Relaxed structures: CuCoS2

In CuCoS2, every Cu atom was replaced by Li, Ag or Au. Each began in the structure of CuCoS2, and the atoms and the lattice relaxed within its symmetry.

CuCoS2 (P21/m), relaxed in PBEsol+U (VASP):
{"group": "P2_1/m", "cell": {"a": 5.75, "b": 3.317, "c": 6.802, "beta": 106.37}, "sites": [["Co", "2e", 0.2499, 0.25, 0.5049], ["Cu", "2e", 0.2087, 0.75, 0.0018], ["S", "2e", 0.1371, 0.75, 0.6764], ["S", "2e", 0.354, 0.75, 0.3272]]}

CuCoS2 (P21/m), relaxed in SCAN+rVV10 (VASP):
{"group": "P2_1/m", "cell": {"a": 5.789, "b": 3.339, "c": 6.844, "beta": 106.37}, "sites": [["Co", "2e", 0.2498, 0.25, 0.5043], ["Cu", "2e", 0.2161, 0.75, 0.0024], ["S", "2e", 0.1385, 0.75, 0.678], ["S", "2e", 0.3548, 0.75, 0.3258]]}

CuCoS2 (P21/m), relaxed in B1WC (VASP):
{"group": "P2_1/m", "cell": {"a": 5.743, "b": 3.314, "c": 6.813, "beta": 106.34}, "sites": [["Co", "2e", 0.2499, 0.25, 0.5032], ["Cu", "2e", 0.2235, 0.75, 0.0012], ["S", "2e", 0.1382, 0.75, 0.6746], ["S", "2e", 0.3558, 0.75, 0.3277]]}

CuCoS2 (P21/m), relaxed in optB88-vdW (SIESTA):
{"group": "P2_1/m", "cell": {"a": 5.826, "b": 3.353, "c": 6.951, "beta": 106.23}, "sites": [["Co", "2e", 0.2497, 0.25, 0.5077], ["Cu", "2e", 0.1843, 0.75, 0.0029], ["S", "2e", 0.1356, 0.75, 0.6772], ["S", "2e", 0.3524, 0.75, 0.3286]]}

AgCoS2 (C2/m), relaxed in r2SCAN (our DFT code):
{"group": "C2/m", "cell": {"a": 5.8, "b": 3.349, "c": 7.327, "beta": 105.31}, "sites": [["Ag", "2a", 0, 0, 0], ["Co", "2d", 0, 0.5, 0.5], ["S", "4i", 0.1125, 0, 0.3374]]}

AgCoS2 (started in C2/m), relaxed in PBEsol (our DFT code) (doubtful: it relaxed to a cell whose proportions differ from the given one's by over 8%):
{"group": "R-3m", "cell": {"a": 3.311, "c": 20.909}, "sites": [["Ag", "3a", 0, 0, 0], ["Co", "3b", 0, 0, 0.5], ["S", "6c", 0, 0, 0.1131]]}

AgCoS2 (C2/m), relaxed in SCAN+rVV10 (VASP):
{"group": "C2/m", "cell": {"a": 5.778, "b": 3.332, "c": 7.288, "beta": 105.37}, "sites": [["Ag", "2a", 0, 0, 0], ["Co", "2d", 0, 0.5, 0.5], ["S", "4i", 0.1121, 0, 0.336]]}

AgCoS2 (started in C2/m), relaxed in HSE06 (our DFT code):
{"group": "R-3m", "cell": {"a": 3.363, "c": 21.168}, "sites": [["Ag", "3b", 0, 0, 0.5], ["Co", "3a", 0, 0, 0], ["S", "6c", 0, 0, 0.3874]]}

AgCoS2 (C2/m), relaxed in optB88-vdW (SIESTA):
{"group": "C2/m", "cell": {"a": 5.797, "b": 3.348, "c": 7.441, "beta": 105.05}, "sites": [["Ag", "2a", 0, 0, 0], ["Co", "2d", 0, 0.5, 0.5], ["S", "4i", 0.1127, 0, 0.3383]]}

AuCoS2 (R-3m), relaxed in PBEsol+U (VASP):
{"group": "R-3m", "cell": {"a": 3.31, "c": 20.555}, "sites": [["Au", "3b", 0, 0, 0.5], ["Co", "3a", 0, 0, 0], ["S", "6c", 0, 0, 0.3882]]}

AuCoS2 (started in R-3m), relaxed in SCAN+rVV10 (VASP):
{"group": "C2/m", "cell": {"a": 5.797, "b": 3.342, "c": 7.108, "beta": 105.66}, "sites": [["Au", "2a", 0, 0, 0], ["Co", "2d", 0, 0.5, 0.5], ["S", "4i", 0.1118, 0, 0.3336]]}

AuCoS2 (started in R-3m), relaxed in B1WC (VASP):
{"group": "C2/m", "cell": {"a": 5.741, "b": 3.312, "c": 7.103, "beta": 105.63}, "sites": [["Au", "2a", 0, 0, 0], ["Co", "2d", 0, 0.5, 0.5], ["S", "4i", 0.112, 0, 0.3359]]}

AuCoS2 (started in R-3m), relaxed in optB88-vdW (SIESTA):
{"group": "C2/m", "cell": {"a": 5.799, "b": 3.347, "c": 7.331, "beta": 105.31}, "sites": [["Au", "2a", 0, 0, 0], ["Co", "2d", 0, 0.5, 0.5], ["S", "4i", 0.1123, 0, 0.337]]}
